Relaxed structures: RuRh2Ga3

In RuRh2Ga3, every Ga atom was replaced by Al or In. Each began in the structure of RuRh2Ga3, and the atoms and the lattice relaxed within its symmetry.

RuRh2Ga3 (P4/mmm), relaxed in PBEsol (GPAW):
{"group": "P4/mmm", "cell": {"a": 3.004, "c": 8.961}, "sites": [["Ga", "1d", 0.5, 0.5, 0.5], ["Ga", "2h", 0.5, 0.5, 0.1614], ["Rh", "2g", 0, 0, 0.3346], ["Ru", "1a", 0, 0, 0]]}

RuRh2Ga3 (P4/mmm), relaxed in optPBE-vdW (VASP):
{"group": "P4/mmm", "cell": {"a": 3.046, "c": 9.071}, "sites": [["Ga", "1d", 0.5, 0.5, 0.5], ["Ga", "2h", 0.5, 0.5, 0.1612], ["Rh", "2g", 0, 0, 0.3347], ["Ru", "1a", 0, 0, 0]]}

RuRh2Al3 (P4/mmm), relaxed in optPBE-vdW (VASP):
{"group": "P4/mmm", "cell": {"a": 3.009, "c": 9.007}, "sites": [["Al", "1d", 0.5, 0.5, 0.5], ["Al", "2h", 0.5, 0.5, 0.1605], ["Rh", "2g", 0, 0, 0.3347], ["Ru", "1a", 0, 0, 0]]}

RuRh2In3 (P4/mmm), relaxed in PBEsol (GPAW):
{"group": "P4/mmm", "cell": {"a": 3.193, "c": 9.53}, "sites": [["In", "1d", 0.5, 0.5, 0.5], ["In", "2h", 0.5, 0.5, 0.164], ["Rh", "2g", 0, 0, 0.3344], ["Ru", "1a", 0, 0, 0]]}

RuRh2In3 (P4/mmm), relaxed in optPBE-vdW (VASP):
{"group": "P4/mmm", "cell": {"a": 3.25, "c": 9.695}, "sites": [["In", "1d", 0.5, 0.5, 0.5], ["In", "2h", 0.5, 0.5, 0.164], ["Rh", "2g", 0, 0, 0.3346], ["Ru", "1a", 0, 0, 0]]}

RuRh2Al3 (P4/mmm), held on the lattice of RuRh2Ga3, relaxed in r2SCAN (VASP):
{"group": "P4/mmm", "cell": {"a": 3.009, "c": 8.954}, "sites": [["Al", "1d", 0.5, 0.5, 0.5], ["Al", "2h", 0.5, 0.5, 0.1602], ["Rh", "2g", 0, 0, 0.3346], ["Ru", "1a", 0, 0, 0]]}

RuRh2Al3 (P4/mmm), held on the lattice of RuRh2Ga3, relaxed in PBEsol (GPAW):
{"group": "P4/mmm", "cell": {"a": 3.004, "c": 8.961}, "sites": [["Al", "1d", 0.5, 0.5, 0.5], ["Al", "2h", 0.5, 0.5, 0.1607], ["Rh", "2g", 0, 0, 0.3345], ["Ru", "1a", 0, 0, 0]]}

RuRh2Al3 (P4/mmm), held on the lattice of RuRh2Ga3, relaxed in optPBE-vdW (VASP):
{"group": "P4/mmm", "cell": {"a": 3.046, "c": 9.071}, "sites": [["Al", "1d", 0.5, 0.5, 0.5], ["Al", "2h", 0.5, 0.5, 0.1599], ["Rh", "2g", 0, 0, 0.3347], ["Ru", "1a", 0, 0, 0]]}
